Relaxed structures: InGaAsSb

In InGaAsSb, one Ga atom in 8 was replaced by Al, Ge or Pb. All runs used one cell of 32 atoms, in which the atoms and the lattice relaxed.

InGaAsSb (Pmn21), relaxed in vdW-DF2 (VASP):
{"group": "Pmn2_1", "cell": {"a": 4.516, "b": 9.106, "c": 6.35}, "sites": [["As", "2a", 0, 0.395, 0.2645], ["Ga", "2a", 0, 0.6056, 0.9897], ["In", "2a", 0, 0.1462, 0.0153], ["Sb", "2a", 0, 0.8595, 0.2305]]}

InGaAsSb (Pmn21), relaxed in r2SCAN+rVV10+SOC (our DFT code):
{"group": "Pmn2_1", "cell": {"a": 4.283, "b": 8.68, "c": 6.047}, "sites": [["As", "2a", 0, 0.3972, 0.2657], ["Ga", "2a", 0, 0.605, 0.9872], ["In", "2a", 0, 0.147, 0.0189], ["Sb", "2a", 0, 0.8585, 0.2283]]}

InGaAsSb (Pmn21), relaxed in HSE06 (our DFT code):
{"group": "Pmn2_1", "cell": {"a": 4.308, "b": 8.715, "c": 6.083}, "sites": [["As", "2a", 0, 0.3959, 0.2647], ["Ga", "2a", 0, 0.6055, 0.9878], ["In", "2a", 0, 0.146, 0.0177], ["Sb", "2a", 0, 0.8588, 0.2298]]}

Al substituting for Ga in InGaAsSb (Pmn21), 1 in 8, relaxed in r2SCAN (our DFT code):
32
Lattice="-8.6075 0.0017 -6.079 8.6075 0.0017 -6.079 0 -8.716 -6.0766" pbc="T T T"
Sb 0 -7.48 -16.853
In -2.147 -7.436 -15.086
In 2.147 -7.436 -15.086
As -2.15 -5.255 -13.584
As 2.15 -5.255 -13.584
Ga -4.299 -5.272 -12.231
Ga 0 -5.272 -12.23
Ga 4.299 -5.272 -12.231
In 0 -1.28 -12.044
Sb -4.304 -7.481 -10.764
Sb 0 -7.482 -10.765
Sb 4.304 -7.481 -10.764
As -4.304 -3.456 -10.545
As 0 -3.458 -10.542
As 4.304 -3.456 -10.545
Ga -6.457 -3.439 -9.191
Ga -2.155 -3.441 -9.193
Ga 2.155 -3.441 -9.193
Ga 6.457 -3.439 -9.191
In -2.153 -7.434 -9.004
In 2.153 -7.434 -9.004
Sb -6.455 -1.231 -7.726
Sb -2.152 -1.231 -7.727
Sb 2.152 -1.231 -7.727
Sb 6.455 -1.231 -7.726
As -2.154 -5.252 -7.501
As 2.154 -5.252 -7.501
Al 0 -5.265 -6.165
In -4.303 -1.278 -5.967
In 0 -1.281 -5.965
In 4.303 -1.278 -5.967
As 0 -3.464 -4.466

Al substituting for Ga in InGaAsSb (Pmn21), 1 in 8, relaxed in PBEsol (our DFT code):
32
Lattice="-8.5751 0.0017 -6.058 8.5751 0.0017 -6.058 0 -8.6749 -6.0556" pbc="T T T"
Sb 0 -7.45 -16.796
In -2.138 -7.399 -15.034
In 2.138 -7.399 -15.034
As -2.141 -5.23 -13.536
As 2.141 -5.23 -13.536
Ga -4.28 -5.25 -12.191
Ga 4.28 -5.25 -12.191
Ga 0 -5.25 -12.191
In 0 -1.279 -12.001
Sb 0 -7.451 -10.727
Sb -4.287 -7.449 -10.726
Sb 4.287 -7.449 -10.726
As -4.288 -3.44 -10.508
As 0 -3.445 -10.503
As 4.288 -3.44 -10.508
Ga -6.431 -3.42 -9.162
Ga -2.148 -3.421 -9.165
Ga 2.148 -3.421 -9.165
Ga 6.431 -3.42 -9.162
In -2.144 -7.397 -8.971
In 2.144 -7.397 -8.971
Sb -6.431 -1.221 -7.699
Sb -2.143 -1.221 -7.701
Sb 2.143 -1.221 -7.701
Sb 6.431 -1.221 -7.699
As -2.151 -5.226 -7.474
As 2.151 -5.226 -7.474
Al 0 -5.241 -6.149
In -4.286 -1.273 -5.946
In 0 -1.279 -5.943
In 4.286 -1.273 -5.946
As 0 -3.449 -4.445

Al substituting for Ga in InGaAsSb (Pmn21), 1 in 8, relaxed in vdW-DF2 (VASP):
32
Lattice="-9.0161 0.0021 -6.3439 9.0161 0.0021 -6.3439 0 -9.0978 -6.341" pbc="T T T"
Sb 0 -7.791 -17.586
In -2.247 -7.767 -15.764
In 2.247 -7.767 -15.764
As -2.259 -5.501 -14.182
As 2.259 -5.501 -14.182
Ga 0 -5.505 -12.754
Ga -4.516 -5.508 -12.749
Ga 4.516 -5.508 -12.749
In 0 -1.314 -12.587
Sb -4.505 -7.817 -11.218
Sb 0 -7.819 -11.226
Sb 4.505 -7.817 -11.218
As -4.504 -3.593 -11.005
As 0 -3.585 -11.012
As 4.504 -3.593 -11.005
Ga -6.767 -3.59 -9.586
Ga -2.248 -3.588 -9.575
Ga 2.248 -3.588 -9.575
Ga 6.767 -3.59 -9.586
In -2.249 -7.764 -9.41
In 2.249 -7.764 -9.41
Sb -6.764 -1.279 -8.056
Sb -2.255 -1.274 -8.053
Sb 2.255 -1.274 -8.053
Sb 6.764 -1.279 -8.056
As -2.223 -5.5 -7.818
As 2.223 -5.5 -7.818
Al 0 -5.499 -6.423
In -4.511 -1.329 -6.243
In 0 -1.333 -6.244
In 4.511 -1.329 -6.243
As 0 -3.621 -4.689

Al substituting for Ga in InGaAsSb (Pmn21), 1 in 8, relaxed in HSE06 (our DFT code) (doubtful: the cells may be in different spin or electronic states, so their differences needn't come from the stated change):
32
Lattice="-8.6376 0.0016 -6.0508 8.6376 0.0016 -6.0508 0 -8.6997 -6.0486" pbc="T T T"
Sb 0 -7.467 -16.768
In -2.153 -7.428 -15.032
In 2.153 -7.428 -15.032
As -2.157 -5.256 -13.522
As 2.157 -5.256 -13.522
Ga -4.315 -5.269 -12.17
Ga 0 -5.269 -12.169
Ga 4.315 -5.269 -12.17
In 0 -1.271 -12.002
Sb -4.319 -7.471 -10.704
Sb 0 -7.475 -10.706
Sb 4.319 -7.471 -10.704
As -4.32 -3.439 -10.496
As 0 -3.442 -10.493
As 4.32 -3.439 -10.496
Ga -6.48 -3.426 -9.144
Ga -2.163 -3.428 -9.145
Ga 2.163 -3.428 -9.145
Ga 6.48 -3.426 -9.144
In -2.159 -7.427 -8.976
In 2.159 -7.427 -8.976
Sb -6.478 -1.224 -7.68
Sb -2.16 -1.224 -7.682
Sb 2.16 -1.224 -7.682
Sb 6.478 -1.224 -7.68
As -2.16 -5.253 -7.465
As 2.16 -5.253 -7.465
Al 0 -5.261 -6.134
In -4.318 -1.269 -5.953
In 0 -1.275 -5.953
In 4.318 -1.269 -5.953
As 0 -3.45 -4.447

Ge substituting for Ga in InGaAsSb (Pmn21), 1 in 8, relaxed in r2SCAN (our DFT code):
32
Lattice="-8.7264 0.0016 -6.0494 8.7264 0.0016 -6.0494 0 -8.7031 -6.0471" pbc="T T T"
Sb 0 -7.465 -16.745
In -2.197 -7.414 -15.021
In 2.197 -7.414 -15.021
As -2.15 -5.251 -13.506
As 2.15 -5.251 -13.506
Ga -4.298 -5.259 -12.18
Ga 0 -5.258 -12.175
Ga 4.298 -5.259 -12.18
In 0 -1.287 -12.006
Sb -4.361 -7.468 -10.715
Sb 0 -7.457 -10.684
Sb 4.361 -7.468 -10.715
As 0 -3.452 -10.471
As -4.354 -3.449 -10.489
As 4.354 -3.449 -10.489
Ga -6.528 -3.451 -9.15
Ga 6.528 -3.451 -9.15
Ga -2.19 -3.433 -9.145
Ga 2.19 -3.433 -9.145
In -2.195 -7.43 -8.967
In 2.195 -7.43 -8.967
Sb -6.543 -1.237 -7.685
Sb -2.178 -1.225 -7.68
Sb 2.178 -1.225 -7.68
Sb 6.543 -1.237 -7.685
As -2.28 -5.252 -7.458
As 2.28 -5.252 -7.458
Ge 0 -5.261 -6.182
In -4.361 -1.279 -5.95
In 4.361 -1.279 -5.95
In 0 -1.262 -5.944
As 0 -3.454 -4.431

Ge substituting for Ga in InGaAsSb (Pmn21), 1 in 8, relaxed in PBEsol (our DFT code):
32
Lattice="-8.6885 0.0015 -6.0238 8.6885 0.0015 -6.0238 0 -8.6659 -6.0216" pbc="T T T"
Sb 0 -7.44 -16.671
In -2.191 -7.38 -14.955
In 2.191 -7.38 -14.955
As -2.146 -5.228 -13.445
As 2.146 -5.228 -13.445
Ga -4.286 -5.235 -12.128
Ga 0 -5.234 -12.13
Ga 4.286 -5.235 -12.128
In 0 -1.282 -11.959
Sb -4.34 -7.438 -10.669
Sb 4.34 -7.438 -10.669
Sb 0 -7.427 -10.645
As -4.331 -3.435 -10.439
As 0 -3.435 -10.429
As 4.331 -3.435 -10.439
Ga -6.497 -3.439 -9.119
Ga -2.172 -3.417 -9.112
Ga 2.172 -3.417 -9.112
Ga 6.497 -3.439 -9.119
In -2.179 -7.397 -8.928
In 2.179 -7.397 -8.928
Sb -6.514 -1.231 -7.657
Sb 6.514 -1.231 -7.657
Sb -2.169 -1.218 -7.65
Sb 2.169 -1.218 -7.65
As -2.25 -5.229 -7.421
As 2.25 -5.229 -7.421
Ge 0 -5.242 -6.147
In -4.344 -1.276 -5.923
In 0 -1.258 -5.921
In 4.344 -1.276 -5.923
As 0 -3.435 -4.409

Ge substituting for Ga in InGaAsSb (Pmn21), 1 in 8, relaxed in vdW-DF2 (VASP):
32
Lattice="-9.1033 0.0012 -6.3518 9.1033 0.0012 -6.3518 0 -9.1138 -6.3501" pbc="T T T"
Sb 0 -7.847 -17.557
In -2.299 -7.771 -15.775
In 2.299 -7.771 -15.775
As -2.267 -5.513 -14.189
As 2.267 -5.513 -14.189
Ga -4.516 -5.515 -12.759
Ga 0 -5.514 -12.772
Ga 4.516 -5.515 -12.759
In 0 -1.341 -12.632
Sb -4.548 -7.83 -11.236
Sb 0 -7.828 -11.234
Sb 4.548 -7.83 -11.236
As -4.541 -3.592 -11.022
As 0 -3.594 -11.022
As 4.541 -3.592 -11.022
Ga -6.802 -3.605 -9.59
Ga -2.27 -3.58 -9.598
Ga 2.27 -3.58 -9.598
Ga 6.802 -3.605 -9.59
In -2.273 -7.795 -9.438
In 2.273 -7.795 -9.438
Sb -6.822 -1.284 -8.064
Sb -2.277 -1.275 -8.058
Sb 2.277 -1.275 -8.058
Sb 6.822 -1.284 -8.064
As -2.331 -5.517 -7.856
As 2.331 -5.517 -7.856
Ge 0 -5.528 -6.436
In -4.551 -1.328 -6.257
In 0 -1.323 -6.268
In 4.551 -1.328 -6.257
As 0 -3.591 -4.657

Ge substituting for Ga in InGaAsSb (Pmn21), 1 in 8, relaxed in HSE06 (our DFT code):
32
Lattice="-8.738 0.0029 -6.0531 8.738 0.0029 -6.0531 0 -8.6911 -6.049" pbc="T T T"
Sb 0 -7.447 -16.751
In -2.201 -7.406 -15.035
In 2.201 -7.406 -15.035
As -2.153 -5.248 -13.519
As 2.153 -5.248 -13.519
Ga -4.304 -5.254 -12.191
Ga 0 -5.254 -12.185
Ga 4.304 -5.254 -12.191
In 0 -1.275 -12.014
Sb -4.364 -7.459 -10.712
Sb 0 -7.45 -10.681
Sb 4.364 -7.459 -10.712
As -4.358 -3.44 -10.496
As 0 -3.439 -10.479
As 4.358 -3.44 -10.496
Ga -6.536 -3.442 -9.157
Ga 6.536 -3.442 -9.157
Ga -2.19 -3.423 -9.146
Ga 2.19 -3.423 -9.146
In -2.196 -7.422 -8.972
In 2.196 -7.422 -8.972
Sb -6.553 -1.23 -7.684
Sb -2.179 -1.216 -7.677
Sb 2.179 -1.216 -7.677
Sb 6.553 -1.23 -7.684
As -2.275 -5.249 -7.456
As 2.275 -5.249 -7.456
Ge 0 -5.258 -6.193
In -4.368 -1.273 -5.957
In 4.368 -1.273 -5.957
In 0 -1.257 -5.949
As 0 -3.452 -4.442

Pb substituting for Ga in InGaAsSb (Pmn21), 1 in 8, relaxed in r2SCAN (our DFT code):
32
Lattice="-8.7737 -0.0005 -6.0996 8.7737 -0.0005 -6.0996 0 -8.7506 -6.1004" pbc="T T T"
Sb 0 -7.654 -16.777
In -2.226 -7.484 -15.116
In 2.226 -7.484 -15.116
As -2.135 -5.285 -13.622
As 2.135 -5.285 -13.622
Ga -4.265 -5.28 -12.281
Ga 0 -5.291 -12.265
Ga 4.265 -5.28 -12.281
In 0 -1.349 -12.08
Sb -4.417 -7.513 -10.832
Sb 0 -7.478 -10.754
Sb 4.417 -7.513 -10.832
As -4.409 -3.447 -10.599
As 4.409 -3.447 -10.599
As 0 -3.505 -10.539
Ga -2.255 -3.44 -9.256
Ga 2.255 -3.44 -9.256
Ga -6.567 -3.432 -9.184
Ga 6.567 -3.432 -9.184
In -2.252 -7.506 -9.089
In 2.252 -7.506 -9.089
As -2.495 -5.299 -7.654
As 2.495 -5.299 -7.654
Sb -2.185 -1.255 -7.727
Sb 2.185 -1.255 -7.727
Sb -6.574 -1.229 -7.713
Sb 6.574 -1.229 -7.713
Pb 0 -5.291 -6.299
In -4.374 -1.279 -6.01
In 4.374 -1.279 -6.01
In 0 -1.232 -5.97
As 0 -3.33 -4.343

Pb substituting for Ga in InGaAsSb (Pmn21), 1 in 8, relaxed in PBEsol (our DFT code):
32
Lattice="-8.7347 0.0006 -6.0743 8.7347 0.0006 -6.0743 0 -8.7125 -6.0735" pbc="T T T"
Sb 0 -7.627 -16.699
In -2.221 -7.449 -15.048
In 2.221 -7.449 -15.048
As -2.13 -5.26 -13.565
As 2.13 -5.26 -13.565
Ga -4.251 -5.253 -12.229
Ga 0 -5.267 -12.221
Ga 4.251 -5.253 -12.229
In 0 -1.342 -12.036
Sb -4.398 -7.481 -10.788
Sb 4.398 -7.481 -10.788
Sb 0 -7.445 -10.712
As 0 -3.487 -10.497
As -4.385 -3.43 -10.548
As 4.385 -3.43 -10.548
Ga -6.532 -3.418 -9.152
Ga -2.232 -3.421 -9.222
Ga 2.232 -3.421 -9.222
Ga 6.532 -3.418 -9.152
In -2.239 -7.472 -9.051
In 2.239 -7.472 -9.051
Sb -6.544 -1.221 -7.685
Sb -2.175 -1.247 -7.695
Sb 2.175 -1.247 -7.695
Sb 6.544 -1.221 -7.685
As -2.464 -5.274 -7.615
As 2.464 -5.274 -7.615
Pb 0 -5.275 -6.257
In -4.355 -1.275 -5.982
In 4.355 -1.275 -5.982
In 0 -1.224 -5.946
As 0 -3.311 -4.323

Pb substituting for Ga in InGaAsSb (Pmn21), 1 in 8, relaxed in vdW-DF2 (VASP):
32
Lattice="-9.1583 0.0008 -6.3973 9.1583 0.0008 -6.3973 0 -9.1637 -6.3961" pbc="T T T"
Sb 0 -8.057 -17.564
In -2.33 -7.843 -15.856
In 2.33 -7.843 -15.856
As -2.247 -5.545 -14.294
As 2.247 -5.545 -14.294
Ga -4.488 -5.533 -12.87
Ga 0 -5.547 -12.851
Ga 4.488 -5.533 -12.87
In 0 -1.407 -12.703
Sb -4.61 -7.872 -11.347
Sb 4.61 -7.872 -11.347
Sb 0 -7.848 -11.293
As -4.6 -3.594 -11.124
As 0 -3.646 -11.082
As 4.6 -3.594 -11.124
Ga -2.345 -3.59 -9.703
Ga 2.345 -3.59 -9.703
In -2.338 -7.865 -9.555
In 2.338 -7.865 -9.555
Ga -6.852 -3.582 -9.616
Ga 6.852 -3.582 -9.616
Sb -6.854 -1.27 -8.086
Sb -2.295 -1.304 -8.096
Sb 2.295 -1.304 -8.096
Sb 6.854 -1.27 -8.086
As -2.539 -5.561 -8.037
As 2.539 -5.561 -8.037
Pb 0 -5.57 -6.517
In -4.57 -1.331 -6.304
In 0 -1.284 -6.296
In 4.57 -1.331 -6.304
As 0 -3.451 -4.561

Pb substituting for Ga in InGaAsSb (Pmn21), 1 in 8, relaxed in r2SCAN+rVV10+SOC (our DFT code):
32
Lattice="-8.7349 -0.0004 -6.0609 8.7349 -0.0004 -6.0609 0 -8.7077 -6.0615" pbc="T T T"
Sb 0 -7.604 -16.679
In -2.216 -7.443 -15.019
In 2.216 -7.443 -15.019
As -2.122 -5.256 -13.533
As 2.122 -5.256 -13.533
Ga -4.239 -5.252 -12.202
Ga 0 -5.263 -12.189
Ga 4.239 -5.252 -12.202
In 0 -1.342 -12
Sb -4.397 -7.477 -10.765
Sb 4.397 -7.477 -10.765
Sb 0 -7.439 -10.683
As 0 -3.49 -10.465
As -4.387 -3.432 -10.527
As 4.387 -3.432 -10.527
Ga -2.241 -3.423 -9.198
Ga 2.241 -3.423 -9.198
Ga -6.536 -3.421 -9.134
Ga 6.536 -3.421 -9.134
In -2.242 -7.468 -9.024
In 2.242 -7.468 -9.024
Sb -6.546 -1.228 -7.667
Sb -2.173 -1.247 -7.68
Sb 2.173 -1.247 -7.68
Sb 6.546 -1.228 -7.667
As -2.489 -5.27 -7.599
As 2.489 -5.27 -7.599
Pb 0 -5.263 -6.274
In -4.354 -1.275 -5.971
In 4.354 -1.275 -5.971
In 0 -1.226 -5.926
As 0 -3.324 -4.32

Pb substituting for Ga in InGaAsSb (Pmn21), 1 in 8, relaxed in HSE06 (our DFT code):
32
Lattice="-8.7769 -0.001 -6.1084 8.7769 -0.001 -6.1084 0 -8.7434 -6.1099" pbc="T T T"
Sb 0 -7.642 -16.801
In -2.224 -7.485 -15.144
In 2.224 -7.485 -15.144
As -2.136 -5.29 -13.649
As 2.136 -5.29 -13.649
Ga -4.268 -5.282 -12.303
Ga 0 -5.293 -12.284
Ga 4.268 -5.282 -12.303
In 0 -1.336 -12.101
Sb -4.417 -7.51 -10.839
Sb 0 -7.48 -10.765
Sb 4.417 -7.51 -10.839
As 0 -3.493 -10.562
As -4.41 -3.439 -10.619
As 4.41 -3.439 -10.619
Ga -2.255 -3.436 -9.264
Ga 2.255 -3.436 -9.264
Ga -6.569 -3.424 -9.196
Ga 6.569 -3.424 -9.196
In -2.251 -7.503 -9.106
In 2.251 -7.503 -9.106
As -2.488 -5.303 -7.664
As 2.488 -5.303 -7.664
Sb -2.186 -1.251 -7.731
Sb 2.186 -1.251 -7.731
Sb -6.576 -1.223 -7.717
Sb 6.576 -1.223 -7.717
Pb 0 -5.289 -6.31
In -4.376 -1.27 -6.02
In 4.376 -1.27 -6.02
In 0 -1.232 -5.98
As 0 -3.332 -4.357
